Relaxed structures: Co2AlSi

One point defect at a time was put into Co2AlSi: Co-on-Al antisite; Si-on-Co antisite. The perfect cell has 32 atoms. Its lattice was held, and the atoms relaxed.

Co2AlSi (Fm-3m), spin-polarized, relaxed in r2SCAN+rVV10:
{"group": "Fm-3m", "cell": {"a": 5.559}, "sites": [["Al", "4a", 0, 0, 0], ["Co", "8c", 0.25, 0.25, 0.25], ["Si", "4b", 0, 0, 0.5]]}

A neutral Co-on-Al antisite in Co2AlSi (Fm-3m), 32-atom cell, spin-polarized, relaxed in r2SCAN:
{"group": "Fm-3m", "cell": {"a": 11.14}, "sites": [["Al", "4b", 0, 0, 0.5], ["Al", "24d", 0, 0.25, 0.25], ["Co", "4a", 0, 0, 0], ["Co", "32f", 0.1241, 0.1241, 0.1241], ["Co", "32f", 0.1251, 0.1251, 0.3749], ["Si", "8c", 0.25, 0.25, 0.25], ["Si", "24e", 0, 0, 0.2511]]}

A neutral Co-on-Al antisite in Co2AlSi (Fm-3m), 32-atom cell, spin-polarized, relaxed in PBEsol:
{"group": "Fm-3m", "cell": {"a": 11.124}, "sites": [["Al", "4b", 0, 0, 0.5], ["Al", "24d", 0, 0.25, 0.25], ["Co", "4a", 0, 0, 0], ["Co", "32f", 0.1247, 0.1247, 0.3753], ["Co", "32f", 0.1247, 0.1247, 0.1247], ["Si", "8c", 0.25, 0.25, 0.25], ["Si", "24e", 0, 0, 0.2465]]}

A neutral Co-on-Al antisite in Co2AlSi (Fm-3m), 32-atom cell, spin-polarized, relaxed in r2SCAN+rVV10:
{"group": "Fm-3m", "cell": {"a": 11.118}, "sites": [["Al", "4b", 0, 0, 0.5], ["Al", "24d", 0, 0.25, 0.25], ["Co", "4a", 0, 0, 0], ["Co", "32f", 0.1241, 0.1241, 0.1241], ["Co", "32f", 0.1251, 0.1251, 0.3749], ["Si", "8c", 0.25, 0.25, 0.25], ["Si", "24e", 0, 0, 0.2511]]}

A neutral Si-on-Co antisite in Co2AlSi (Fm-3m), 32-atom cell, spin-polarized, relaxed in r2SCAN:
{"group": "F-43m", "cell": {"a": 11.14}, "sites": [["Al", "16e", 0.1238, 0.1238, 0.6238], ["Al", "16e", 0.1289, 0.1289, 0.1289], ["Co", "4b", 0, 0, 0.5], ["Co", "4c", 0.25, 0.25, 0.25], ["Co", "4d", 0.25, 0.25, 0.75], ["Co", "24f", 0, 0, 0.2458], ["Co", "24g", 0.0006, 0.25, 0.75], ["Si", "4a", 0, 0, 0], ["Si", "16e", 0.1242, 0.1242, 0.3758], ["Si", "16e", 0.1296, 0.1296, 0.8704]]}

A neutral Si-on-Co antisite in Co2AlSi (Fm-3m), 32-atom cell, spin-polarized, relaxed in PBEsol:
{"group": "F-43m", "cell": {"a": 11.124}, "sites": [["Al", "16e", 0.1237, 0.1237, 0.6237], ["Al", "16e", 0.1289, 0.1289, 0.1289], ["Co", "4b", 0, 0, 0.5], ["Co", "4c", 0.25, 0.25, 0.25], ["Co", "4d", 0.25, 0.25, 0.75], ["Co", "24f", 0, 0, 0.2464], ["Co", "24g", 0.0005, 0.25, 0.75], ["Si", "4a", 0, 0, 0], ["Si", "16e", 0.1241, 0.1241, 0.3759], ["Si", "16e", 0.1298, 0.1298, 0.8702]]}

A neutral Si-on-Co antisite in Co2AlSi (Fm-3m), 32-atom cell, spin-polarized, relaxed in r2SCAN+rVV10:
{"group": "F-43m", "cell": {"a": 11.118}, "sites": [["Al", "16e", 0.1238, 0.1238, 0.6238], ["Al", "16e", 0.1289, 0.1289, 0.1289], ["Co", "4b", 0, 0, 0.5], ["Co", "4c", 0.25, 0.25, 0.25], ["Co", "4d", 0.25, 0.25, 0.75], ["Co", "24f", 0, 0, 0.2458], ["Co", "24g", 0.0006, 0.25, 0.75], ["Si", "4a", 0, 0, 0], ["Si", "16e", 0.1242, 0.1242, 0.3758], ["Si", "16e", 0.1295, 0.1295, 0.8705]]}
